Crystal record: KCr2F7 (Cmmm)

KCr2F7 was derived from KTi2F7 (Cmmm) by replacing Ti by Cr.

r2SCAN: meta-GGA DFT (our DFT code), gave the structure
HSE06: hybrid DFT (our DFT code), at the r2SCAN geometry

Computing times, on virtual CPUs of a shared AMD EPYC server
Method | k-points | One run
r2SCAN (our DFT code) | 6×6×8 | 93 s on 1 CPU
r2SCAN (VASP) | 6×6×8 | not given
r2SCAN+rVV10 (our DFT code) | 6×6×8 | 2.4 min on 2 CPUs
MGGAC (VASP) | 6×6×8 | not given
HSE12s (our DFT code) | 3×3×4 | 92 s on 1 CPU
HSE06 (our DFT code) | 6×6×8 | 2.9 min on 8 CPUs
PBEsol+DMFT (w2dynamics) | 10×6×6 | not given
One run is the wall time to compute the 10-atom cell from scratch, at fixed geometry with those k-points, plus any analysis of its bands, orbitals and charges, which differs between methods. DMFT's k-points and times are for primitive cells, which can have fewer atoms, and one run covers its bands and all the iterations of its loop.

A machine-learned potential finds that this structure, once disturbed, distorts and gains at least 65 meV per atom. Bulk KCr2F7 was computed with parallel spins. At its relaxed geometry under PBEsol, the lower of two antiparallel starts ends about 40 meV per magnetic atom lower, so the moment, gap and stability given are not the ground state's.

The crystal is orthorhombic (Cmmm). Its primitive cell in JSON:
{"lattice_angstrom": [[3.0785, -5.4576, 0.0], [3.0785, 5.4576, 0.0], [0.0, 0.0, 3.814]], "species": ["F", "F", "F", "F", "F", "F", "F", "K", "Cr", "Cr"], "fractional": [[0.5, 0.5, 0.5], [0.6847, 0.3153, 0.0], [0.3153, 0.6847, 0.0], [0.0445, 0.3415, 0.5], [0.9555, 0.6585, 0.5], [0.3415, 0.0445, 0.5], [0.6585, 0.9555, 0.5], [0.0, 0.0, 0.0], [0.6753, 0.3247, 0.5], [0.3247, 0.6753, 0.5]]}

Property | r2SCAN | HSE06
Band gap (eV) | 1.05 | 3.18
Formation energy (eV/atom) | −2.997 | n/a
Spin moment per atom (μB) | 0.60 | 0.60
Volume per atom (Å³) | 12.82 | n/a

In r2SCAN the valence edge is mainly Cr d and F p; the conduction edge is mainly Cr d. In VASP, r2SCAN gives a band gap of 0.88 eV. The hybrid HSE12s in our DFT code disagrees on the band gap, giving 4.49 eV. Local-orbital PBEsol in the program CP2K disagrees on the band gap, giving 0.00 eV. Dynamical mean-field theory (PBEsol+DMFT in w2dynamics; U = 5.7 eV and J = 0.7 eV on Cr d; a static U of 12 eV on F p) describes the paramagnet at 600 K. Such results depend on U and J, and a gap is typically 0.6 eV off. The paramagnet is an insulator, whose states are 91% Cr d just below the gap and 95% just above. It has a gap of about 2.7 eV and unscreened d moments of up to 2.9 μB.

At 0 K, PBEsol in our DFT code finds it unstable against strain.